Relaxed structures: MnPTe3

In MnPTe3, every P atom was replaced by As, Sb or Bi. Each began in the structure of MnPTe3, and the atoms and the lattice relaxed within its symmetry.

MnAsTe3 (C2/m), held on the lattice of MnPTe3, spin-polarized, relaxed in rev-vdW-DF2 (VASP):
{"group": "C2/m", "cell": {"a": 7.321, "b": 11.149, "c": 6.86, "beta": 110.64}, "sites": [["As", "4i", 0.0577, 0.5, 0.6951], ["Mn", "4h", 0, 0.1581, 0.5], ["Te", "4i", 0.176, 0, 0.7772], ["Te", "8j", 0.2158, 0.1962, 0.2623]]}
